Relaxed structures: ZrTa5C6

Biaxial strain was applied to ZrTa5C6 in the (0001) plane. Positive strain is tensile. Indices refer to the conventional cell of the ordered crystal (P-3m1). On the cubic axes of the simpler crystal in which Zr and Ta aren't told apart, (0001) is of the type {111}. The atoms and the rest of the lattice relaxed, so that the only stress is the imposed one.

ZrTa5C6 (P-3m1), -1% biaxial strain in the (0001) plane, relaxed in PBE (VASP):
{"group": "P-3m1", "cell": {"a": 3.16, "c": 15.746}, "sites": [["C", "2c", 0, 0, 0.2537], ["C", "2d", "1/3", "2/3", 0.4178], ["C", "2d", "1/3", "2/3", 0.9095], ["Ta", "1b", 0, 0, 0.5], ["Ta", "2d", "1/3", "2/3", 0.1708], ["Ta", "2d", "1/3", "2/3", 0.6644], ["Zr", "1a", 0, 0, 0]]}

ZrTa5C6 (P-3m1), -1% biaxial strain in the (0001) plane, relaxed in r2SCAN (VASP):
{"group": "P-3m1", "cell": {"a": 3.154, "c": 15.708}, "sites": [["C", "2c", 0, 0, 0.2539], ["C", "2d", "1/3", "2/3", 0.4178], ["C", "2d", "1/3", "2/3", 0.9092], ["Ta", "1b", 0, 0, 0.5], ["Ta", "2d", "1/3", "2/3", 0.1709], ["Ta", "2d", "1/3", "2/3", 0.6643], ["Zr", "1a", 0, 0, 0]]}

ZrTa5C6 (P-3m1), -2% biaxial strain in the (0001) plane, relaxed in PBE (VASP):
{"group": "P-3m1", "cell": {"a": 3.128, "c": 15.858}, "sites": [["C", "2c", 0, 0, 0.2536], ["C", "2d", "1/3", "2/3", 0.4178], ["C", "2d", "1/3", "2/3", 0.9095], ["Ta", "1b", 0, 0, 0.5], ["Ta", "2d", "1/3", "2/3", 0.1706], ["Ta", "2d", "1/3", "2/3", 0.6645], ["Zr", "1a", 0, 0, 0]]}

ZrTa5C6 (P-3m1), -2% biaxial strain in the (0001) plane, relaxed in r2SCAN (VASP):
{"group": "P-3m1", "cell": {"a": 3.122, "c": 15.818}, "sites": [["C", "2c", 0, 0, 0.2538], ["C", "2d", "1/3", "2/3", 0.4178], ["C", "2d", "1/3", "2/3", 0.9092], ["Ta", "1b", 0, 0, 0.5], ["Ta", "2d", "1/3", "2/3", 0.1708], ["Ta", "2d", "1/3", "2/3", 0.6644], ["Zr", "1a", 0, 0, 0]]}

ZrTa5C6 (P-3m1), -3% biaxial strain in the (0001) plane, relaxed in PBE (VASP):
{"group": "P-3m1", "cell": {"a": 3.096, "c": 15.977}, "sites": [["C", "2c", 0, 0, 0.2535], ["C", "2d", "1/3", "2/3", 0.4178], ["C", "2d", "1/3", "2/3", 0.9096], ["Ta", "1b", 0, 0, 0.5], ["Ta", "2d", "1/3", "2/3", 0.1705], ["Ta", "2d", "1/3", "2/3", 0.6645], ["Zr", "1a", 0, 0, 0]]}

ZrTa5C6 (P-3m1), -3% biaxial strain in the (0001) plane, relaxed in r2SCAN (VASP):
{"group": "P-3m1", "cell": {"a": 3.09, "c": 15.935}, "sites": [["C", "2c", 0, 0, 0.2537], ["C", "2d", "1/3", "2/3", 0.4178], ["C", "2d", "1/3", "2/3", 0.9092], ["Ta", "1b", 0, 0, 0.5], ["Ta", "2d", "1/3", "2/3", 0.1706], ["Ta", "2d", "1/3", "2/3", 0.6645], ["Zr", "1a", 0, 0, 0]]}

ZrTa5C6 (P-3m1), -3% biaxial strain in the (0001) plane, other dimensions held, relaxed in PBE (VASP):
{"group": "P-3m1", "cell": {"a": 3.096, "c": 15.636}, "sites": [["C", "2c", 0, 0, 0.2534], ["C", "2d", "1/3", "2/3", 0.4177], ["C", "2d", "1/3", "2/3", 0.9099], ["Ta", "1b", 0, 0, 0.5], ["Ta", "2d", "1/3", "2/3", 0.1705], ["Ta", "2d", "1/3", "2/3", 0.6646], ["Zr", "1a", 0, 0, 0]]}

ZrTa5C6 (P-3m1), -3% biaxial strain in the (0001) plane, other dimensions held, relaxed in r2SCAN (VASP):
{"group": "P-3m1", "cell": {"a": 3.09, "c": 15.603}, "sites": [["C", "2c", 0, 0, 0.2536], ["C", "2d", "1/3", "2/3", 0.4178], ["C", "2d", "1/3", "2/3", 0.9096], ["Ta", "1b", 0, 0, 0.5], ["Ta", "2d", "1/3", "2/3", 0.1707], ["Ta", "2d", "1/3", "2/3", 0.6645], ["Zr", "1a", 0, 0, 0]]}
